Ga2Sb2Se3Te3 (P2/m)

This crystal was derived from Bi2Sb2Se3Te3 (P2/m; itself made from Bi2Te3 by substitution) by replacing Bi by Ga.

Our DFT code relaxed the cell in r2SCAN+D3(BJ), with our DFT code's soft PAW datasets, plane waves to 500 eV, Gaussian smearing of 0.1 eV. A copy was also relaxed with rVV10 (our DFT code).

Computing times, on virtual CPUs of a shared AMD EPYC server
Method | k-points | One run
r2SCAN+D3(BJ) (our DFT code) | 5×8×3 | 1.9 min on 1 CPU
r2SCAN+D3(BJ) (GPAW) | 5×8×3 | not given
rVV10 (our DFT code) | 5×8×3 | 76 s on 1 CPU
HSE06+D3(BJ) (our DFT code) | 5×8×3 | 68 s on 8 CPUs
One run is the wall time to compute the 10-atom cell from scratch, at fixed geometry with those k-points, plus any analysis of its bands, orbitals and charges, which differs between methods.

The density of states is a broadened average over interpolated bands, and can be 20% or more from the value at the Fermi level itself.

The crystal is monoclinic (P2/m). Its primitive cell in fractional coordinates:
a, b, c = 7.019, 3.985, 9.936 Å; α, β, γ = 90°, 101.52°, 90°
Se 0.2861 0.5 0.3419
Se 0.5 0.5 0
Se 0.7139 0.5 0.6581
Sb 0.5913 0 0.8158
Sb 0.4087 0 0.1842
Te 0.8052 0 0.3508
Te 0 0 0
Te 0.1948 0 0.6492
Ga 0.0608 0.5 0.7933
Ga 0.9392 0.5 0.2067

Property | Method and value
Formation energy (eV/atom) | r2SCAN+D3(BJ) gives −0.246, rVV10 gives −0.198
Volume per atom (Å³) | r2SCAN+D3(BJ) gives 27.23, rVV10 gives 28.60
Density of states at E_F (states/eV per atom) | r2SCAN+D3(BJ) gives 0.40, rVV10 gives 0.44
Highest phonon at Γ (cm⁻¹) | rVV10 gives 185

It has no band gap in r2SCAN+D3(BJ), and the states at the Fermi level are mainly Se p and Te p. It has none in HSE06+D3(BJ) either.

At 0 K, rVV10 finds it unstable, with imaginary vibration at the zone centre (down to 51i cm⁻¹).